Relaxed structures: In4GaAs3Sb2

In In4GaAs3Sb2, every Sb atom was replaced by P or Bi. Each began in the structure of In4GaAs3Sb2, and the atoms and the lattice relaxed within its symmetry.

In4GaAs3P2 (Imm2), unstable to distortion according to a learned potential, relaxed in r2SCAN (VASP):
{"group": "Imm2", "cell": {"a": 3.872, "b": 5.556, "c": 19.8}, "sites": [["As", "2a", 0, 0, 0.3984], ["As", "2a", 0, 0, 0.603], ["As", "2a", 0, 0, 0.9919], ["Ga", "2b", 0, 0.5, 0.3945], ["In", "2b", 0, 0.5, 0.0002], ["In", "2b", 0, 0.5, 0.2081], ["In", "2b", 0, 0.5, 0.6003], ["In", "2b", 0, 0.5, 0.7956], ["P", "2a", 0, 0, 0.2], ["P", "2a", 0, 0, 0.8078]]}

In4GaAs3P2 (Imm2), unstable to distortion according to a learned potential, relaxed in PBEsol (VASP):
{"group": "Imm2", "cell": {"a": 3.838, "b": 5.518, "c": 19.76}, "sites": [["As", "2a", 0, 0, 0.3986], ["As", "2a", 0, 0, 0.6034], ["As", "2a", 0, 0, 0.9907], ["Ga", "2b", 0, 0.5, 0.3943], ["In", "2b", 0, 0.5, 0.001], ["In", "2b", 0, 0.5, 0.2091], ["In", "2b", 0, 0.5, 0.5998], ["In", "2b", 0, 0.5, 0.7948], ["P", "2a", 0, 0, 0.1994], ["P", "2a", 0, 0, 0.8087]]}

In4GaAs3Bi2 (Imm2), unstable to distortion according to a learned potential, relaxed in PBEsol (VASP):
{"group": "Imm2", "cell": {"a": 3.941, "b": 5.789, "c": 21.752}, "sites": [["As", "2a", 0, 0, 0.4092], ["As", "2a", 0, 0, 0.5918], ["As", "2a", 0, 0, 0.9907], ["Bi", "2a", 0, 0, 0.2098], ["Bi", "2a", 0, 0, 0.7958], ["Ga", "2b", 0, 0.5, 0.4123], ["In", "2b", 0, 0.5, 0], ["In", "2b", 0, 0.5, 0.1794], ["In", "2b", 0, 0.5, 0.5866], ["In", "2b", 0, 0.5, 0.8244]]}

In4GaAs3Bi2 (Imm2), held on the lattice of In4GaAs3Sb2, relaxed in r2SCAN (VASP):
{"group": "Imm2", "cell": {"a": 3.973, "b": 5.839, "c": 20.977}, "sites": [["As", "2a", 0, 0, 0.4076], ["As", "2a", 0, 0, 0.593], ["As", "2a", 0, 0, 0.9915], ["Bi", "2a", 0, 0, 0.2046], ["Bi", "2a", 0, 0, 0.8013], ["Ga", "2b", 0, 0.5, 0.4116], ["In", "2b", 0, 0.5, 0.1832], ["In", "2b", 0, 0.5, 0.5871], ["In", "2b", 0, 0.5, 0.8205], ["In", "2b", 0, 0.5, 0.9996]]}

In4GaAs3Bi2 (Imm2), held on the lattice of In4GaAs3Sb2, relaxed in PBEsol (VASP):
{"group": "Imm2", "cell": {"a": 3.958, "b": 5.797, "c": 20.775}, "sites": [["As", "2a", 0, 0, 0.4078], ["As", "2a", 0, 0, 0.5933], ["As", "2a", 0, 0, 0.9909], ["Bi", "2a", 0, 0, 0.2058], ["Bi", "2a", 0, 0, 0.8005], ["Ga", "2b", 0, 0.5, 0.4104], ["In", "2b", 0, 0.5, 0], ["In", "2b", 0, 0.5, 0.1836], ["In", "2b", 0, 0.5, 0.5873], ["In", "2b", 0, 0.5, 0.8203]]}
